Relaxed structures: HfSe3

The amount of Mg in HfSe3 was varied, by putting it in place of one Hf atom in cells of 64, 32 and 16 atoms. In each cell the atoms and the lattice relaxed.

HfSe3 (P21/m), relaxed in LDA (SIESTA):
{"group": "P2_1/m", "cell": {"a": 5.283, "b": 3.628, "c": 9.073, "beta": 97.51}, "sites": [["Hf", "2e", 0.2132, 0.75, 0.3351], ["Se", "2e", 0.0624, 0.75, 0.833], ["Se", "2e", 0.2633, 0.25, 0.5568], ["Se", "2e", 0.4041, 0.25, 0.1596]]}

Mg substituting for Hf in HfSe3 (P21/m), 6.25% Mg, relaxed in r2SCAN+rVV10 (our DFT code) (doubtful: the cells may differ in a second way, such as a distortion that only some of them made, so their differences needn't come from the stated change):
64
Lattice="1.2624 7.4337 -9.4304 1.2624 -7.4337 -9.4304 -10.816 -7.4337 0.0249" pbc="T T T"
Se -6.379 -6.832 -17.487
Se -3.385 -2.807 -17.179
Se -1.019 -2.781 -17.249
Se 2.165 0.978 -17.221
Hf -7.549 -8.336 -15.576
Hf -2.173 -4.646 -15.598
Hf -2.167 -0.932 -15.61
Mg -7.664 -4.646 -15.35
Se -4.859 -4.646 -14.653
Se 0.537 -0.923 -14.648
Se -7.569 -10.223 -13.611
Se -7.562 -6.559 -13.58
Se -2.156 -6.509 -13.634
Se -2.156 -2.784 -13.634
Se -7.562 -2.733 -13.58
Se -2.178 0.919 -13.628
Hf -4.868 -6.493 -12.668
Hf -4.868 -2.799 -12.668
Hf 0.539 -2.783 -12.67
Hf 0.523 0.934 -12.668
Se -9.076 -12.08 -11.065
Se -3.661 -8.362 -11.066
Se -9.082 -8.348 -11.071
Se -9.081 -4.646 -11.073
Se -3.664 -4.646 -11.064
Se -3.661 -0.93 -11.066
Se -6.019 -8.346 -11.021
Se -6.023 -4.646 -11.026
Se -0.617 -4.646 -11.031
Se -6.019 -0.946 -11.021
Se -0.625 -0.943 -11.018
Se -0.624 2.788 -10.998
Se -7.641 -9.893 -8.056
Se -4.615 -6.51 -7.779
Se -2.256 -6.502 -7.799
Se -7.681 -6.43 -7.818
Se -7.681 -2.863 -7.818
Se -4.615 -2.782 -7.779
Se -2.256 -2.79 -7.799
Se 0.903 -2.837 -7.791
Se -2.282 0.923 -7.818
Se 0.794 0.906 -7.794
Se 0.794 4.669 -7.794
Se -4.647 0.948 -7.748
Hf -3.44 -4.646 -6.164
Hf -3.429 -0.927 -6.18
Hf -8.812 -8.389 -6.145
Hf -8.852 -4.646 -6.121
Se -6.129 -8.354 -5.198
Se -6.144 -4.646 -5.187
Se -0.807 -4.646 -5.191
Se -6.129 -0.938 -5.198
Se -0.726 -0.936 -5.217
Se -0.728 2.788 -5.211
Se -8.832 -6.503 -4.181
Se -3.441 -2.778 -4.198
Hf -6.132 -6.508 -3.214
Hf -6.132 -2.784 -3.214
Hf -0.739 -2.792 -3.237
Hf -0.724 0.924 -3.239
Se -10.345 -8.378 -1.64
Se -7.284 -4.646 -1.567
Se -4.925 -4.646 -1.636
Se -1.887 -0.915 -1.588

Mg substituting for Hf in HfSe3 (P21/m), 6.25% Mg, relaxed in rVV10 (our DFT code):
64
Lattice="1.258 7.5421 -9.5144 1.258 -7.5421 -9.5144 -10.9326 -7.5421 0.0045" pbc="T T T"
Se -6.443 -7.03 -17.762
Se -3.49 -2.85 -17.356
Se -1.046 -2.824 -17.432
Se 2.209 1.044 -17.334
Hf -7.646 -8.478 -15.768
Hf -2.238 -4.714 -15.776
Hf -2.217 -0.948 -15.786
Mg -7.785 -4.714 -15.442
Se -4.967 -4.714 -14.807
Se 0.515 -0.936 -14.783
Se -2.216 -6.601 -13.767
Se -2.216 -2.827 -13.767
Se -2.232 0.931 -13.76
Se -7.682 -10.376 -13.745
Se -7.671 -6.682 -13.696
Se -7.671 -2.745 -13.696
Hf -4.951 -6.589 -12.774
Hf -4.951 -2.838 -12.774
Hf 0.506 -2.825 -12.764
Hf 0.486 0.944 -12.758
Se -9.188 -12.256 -11.177
Se -9.196 -8.466 -11.187
Se -3.707 -8.487 -11.168
Se -9.191 -4.714 -11.192
Se -3.711 -4.714 -11.174
Se -3.707 -0.94 -11.168
Se -6.126 -8.462 -11.11
Se -6.13 -4.714 -11.106
Se -0.671 -4.714 -11.095
Se -6.126 -0.966 -11.11
Se -0.684 -0.964 -11.084
Se -0.677 2.828 -11.06
Se -7.701 -9.94 -8.248
Se -4.676 -6.603 -7.882
Se -2.254 -6.601 -7.898
Se -7.751 -6.495 -7.919
Se -7.751 -2.933 -7.919
Se -4.676 -2.825 -7.882
Se -2.254 -2.827 -7.898
Se -2.304 0.938 -7.918
Se 0.774 0.914 -7.876
Se 0.774 4.742 -7.876
Se 0.951 -2.929 -7.82
Se -4.748 0.965 -7.842
Hf -8.904 -8.492 -6.254
Hf -3.478 -4.714 -6.253
Hf -3.475 -0.937 -6.272
Hf -8.966 -4.714 -6.214
Se -6.205 -8.472 -5.259
Se -6.205 -0.955 -5.259
Se -0.743 -0.949 -5.268
Se -0.757 2.828 -5.26
Se -6.219 -4.714 -5.248
Se -0.826 -4.714 -5.234
Se -8.94 -6.594 -4.231
Se -3.49 -2.817 -4.246
Hf -6.21 -6.601 -3.235
Hf -6.21 -2.826 -3.235
Hf -0.772 -2.829 -3.243
Hf -0.752 0.939 -3.25
Se -10.454 -8.504 -1.673
Se -4.967 -4.714 -1.657
Se -7.384 -4.714 -1.56
Se -1.942 -0.921 -1.57

Mg substituting for Hf in HfSe3 (P21/m), 12.5% Mg, relaxed in r2SCAN+rVV10 (our DFT code) (doubtful: the cells may differ in a second way, such as a distortion that only some of them made, so their differences needn't come from the stated change):
32
Lattice="5.4304 7.379 -0.0057 5.4276 -7.3764 -0.0066 -4.1738 -0.0015 -9.4635" pbc="T T T"
Se 3.114 -2.666 -7.968
Se -2.305 0.779 -7.998
Se 0.79 -2.703 -7.871
Se 3.115 0.937 -7.854
Se 3.118 4.587 -7.852
Se 0.775 0.942 -7.79
Se 6.239 0.918 -7.849
Se 0.78 4.618 -7.792
Hf 1.973 -0.962 -6.175
Hf 7.407 -0.871 -6.181
Mg 1.989 -4.6 -6.073
Hf 1.966 2.771 -6.125
Se 4.729 -4.606 -5.227
Se -0.747 -0.92 -5.229
Se 4.683 -0.913 -5.238
Se 4.618 2.773 -5.218
Se 1.975 -2.743 -4.197
Se 1.971 0.907 -4.199
Se 7.407 0.913 -4.205
Se 1.972 4.637 -4.2
Hf 4.677 -2.765 -3.251
Hf 4.675 -6.446 -3.249
Hf 4.685 0.935 -3.249
Hf 4.684 4.61 -3.247
Se 5.884 -4.605 -1.651
Se 0.456 -0.926 -1.658
Se 5.886 -0.909 -1.666
Se 5.885 2.772 -1.657
Se 3.525 -4.604 -1.606
Se 3.525 -0.922 -1.607
Se 8.953 -0.91 -1.609
Se 3.524 2.772 -1.584

Mg substituting for Hf in HfSe3 (P21/m), 12.5% Mg, relaxed in rVV10 (our DFT code):
32
Lattice="5.4379 7.5344 0.0205 5.4703 -7.5577 0.0295 -4.2476 0.0147 -9.584" pbc="T T T"
Se -2.257 0.522 -8.275
Se 0.695 -2.412 -8.175
Se 3.152 0.871 -7.932
Se 0.723 1.094 -7.902
Se 3.154 4.556 -7.924
Se 0.729 4.792 -7.91
Se 2.978 -3.015 -7.816
Se 6.39 1.123 -7.774
Hf 1.937 -0.937 -6.298
Hf 1.965 6.606 -6.31
Hf 1.945 2.83 -6.235
Mg 1.97 -4.704 -5.962
Se -0.78 -0.93 -5.268
Se 4.679 -0.945 -5.279
Se 4.622 2.844 -5.251
Se 4.728 -4.74 -5.235
Se 1.935 -2.738 -4.196
Se 1.949 0.941 -4.242
Se 7.425 0.858 -4.179
Se 1.939 4.734 -4.248
Hf 4.666 -2.838 -3.253
Hf 4.678 0.951 -3.255
Hf 4.676 -6.611 -3.2
Hf 4.657 4.718 -3.221
Se 0.45 -0.942 -1.652
Se 5.905 -0.93 -1.677
Se 5.901 2.827 -1.657
Se 3.495 -4.708 -1.562
Se 5.912 -4.701 -1.632
Se 3.483 -0.948 -1.61
Se 3.484 2.819 -1.557
Se 8.938 -0.96 -1.505

Mg substituting for Hf in HfSe3 (P21/m), 25% Mg, relaxed in r2SCAN+rVV10 (our DFT code):
16
Lattice="-5.4487 -3.7382 0.0176 5.4487 -3.7382 -0.0176 -1.2821 -3.7382 9.6983" pbc="T T T"
Se -3.509 -3.39 1.374
Se 1.94 -2.217 1.357
Se -0.28 -6.649 1.747
Se -0.28 -2.696 1.747
Hf -4.732 -4.673 3.63
Mg 0.51 -4.673 3.66
Se 3.431 -4.673 4.311
Se -2.09 -4.673 4.394
Se 0.701 -6.538 5.439
Se -4.748 -6.546 5.457
Hf -2.032 -6.554 6.341
Hf 3.417 -6.529 6.324
Se -0.831 -4.673 7.9
Se -3.188 -8.411 7.975
Se -0.829 -8.411 7.952
Se -3.184 -4.673 7.996

Mg substituting for Hf in HfSe3 (P21/m), 25% Mg, relaxed in rVV10 (our DFT code):
16
Lattice="-5.5073 -3.7867 0.0119 5.5073 -3.7867 -0.0119 -1.2855 -3.7867 9.7706" pbc="T T T"
Se -3.531 -3.406 1.342
Se 1.976 -2.274 1.33
Se -0.297 -6.717 1.756
Se -0.297 -2.75 1.756
Hf -4.773 -4.733 3.622
Mg 0.527 -4.733 3.687
Se 3.47 -4.733 4.344
Se -2.108 -4.733 4.422
Se -4.794 -6.626 5.494
Se 0.713 -6.628 5.482
Hf -2.053 -6.64 6.408
Hf 3.455 -6.614 6.396
Se -0.812 -8.52 8.022
Se -0.812 -4.733 7.959
Se -3.231 -8.52 8.062
Se -3.225 -4.733 8.095

Mg substituting for Hf in HfSe3 (P21/m), 25% Mg, relaxed in LDA (SIESTA):
16
Lattice="-5.3072 -3.6316 0.0407 5.3072 -3.6316 -0.0407 -1.2911 -3.6316 9.3291" pbc="T T T"
Se 1.908 -2.26 1.224
Se -3.399 -3.187 1.264
Se -0.404 -6.439 1.619
Se -0.404 -2.64 1.619
Hf -4.632 -4.54 3.416
Mg 0.553 -4.54 3.414
Se 3.31 -4.54 4.099
Se -2.046 -4.54 4.204
Se 0.659 -6.367 5.265
Se -4.648 -6.344 5.306
Hf 3.308 -6.349 6.138
Hf -1.999 -6.362 6.179
Se -0.723 -4.54 7.648
Se -0.732 -8.171 7.711
Se -3.202 -8.171 7.758
Se -3.187 -4.54 7.809
